Relaxed structures: Y3PSb2

Films of Y3PSb2 were cut with (001), (100) or (110) faces. Each has the bulk's composition, and bare surfaces. Indices refer to the conventional cell of the ordered crystal (I4/mmm). On the cubic axes of the simpler crystal in which P and Sb aren't told apart, (001) is of the type {100}, (100) is of the type {110} and (110) is of the type {100}. The in-plane lattice was held at the bulk's, and all atoms relaxed.

The (001) surface of Y3PSb2 (I4/mmm), 8.9 Å film, relaxed in r2SCAN:
6
Lattice="4.2821 0 0 0 4.2821 0 0 0 19.0388" pbc="T T F"
Sb 2.141 2.141 6.404
Y 0 0 6.777
P 0 0 9.519
Y 2.141 2.141 9.519
Y 0 0 12.262
Sb 2.141 2.141 12.635

The (001) surface of Y3PSb2 (I4/mmm), 8.9 Å film, relaxed in PBEsol:
6
Lattice="4.217 0 0 0 4.217 0 0 0 19.0388" pbc="T T F"
Sb 2.108 2.108 6.421
Y 0 0 6.814
P 0 0 9.519
Y 2.108 2.108 9.519
Y 0 0 12.225
Sb 2.108 2.108 12.618

The (110) surface of Y3PSb2 (I4/mmm), 11.9 Å film, relaxed in r2SCAN:
24
Lattice="9.5307 -0.0029 0 -1.9222 5.7426 0 0 0 21.9456" pbc="T T F"
Sb 5.718 1.914 6.203
Sb 1.891 3.826 6.203
Y 2.667 0.893 6.501
Y 4.941 4.847 6.501
P 0 0 6.662
Y -0.961 2.871 6.747
Y 5.849 1.958 9.392
Y 1.76 3.782 9.392
Y 0 0 9.497
Sb 2.895 0.969 9.491
P -0.961 2.871 9.52
Sb 4.714 4.771 9.491
P 0 0 12.426
Y -0.961 2.871 12.449
Sb 5.675 1.9 12.454
Sb 1.934 3.84 12.454
Y 2.721 0.911 12.553
Y 4.888 4.829 12.553
Y 0 0 15.199
P -0.961 2.871 15.284
Y 5.902 1.976 15.445
Y 1.706 3.764 15.445
Sb 2.852 0.955 15.742
Sb 4.756 4.785 15.742

The (110) surface of Y3PSb2 (I4/mmm), 11.9 Å film, relaxed in PBEsol:
24
Lattice="9.3943 0 0 -1.8929 5.6553 0 0 0 21.9456" pbc="T T F"
Sb 5.622 1.882 6.264
Sb 1.879 3.774 6.264
Y 2.633 0.881 6.563
Y 4.869 4.774 6.563
P 0 0 6.697
Y -0.946 2.828 6.806
Y 5.773 1.932 9.414
Y 1.728 3.723 9.414
Y 0 0 9.521
Sb 2.864 0.959 9.52
P -0.946 2.828 9.545
Sb 4.637 4.697 9.52
P 0 0 12.4
Sb 5.583 1.869 12.426
Y -0.946 2.828 12.425
Sb 1.918 3.786 12.426
Y 2.675 0.895 12.532
Y 4.827 4.76 12.532
Y 0 0 15.139
P -0.946 2.828 15.249
Y 5.815 1.946 15.382
Y 1.686 3.709 15.382
Sb 2.826 0.946 15.682
Sb 4.675 4.709 15.682
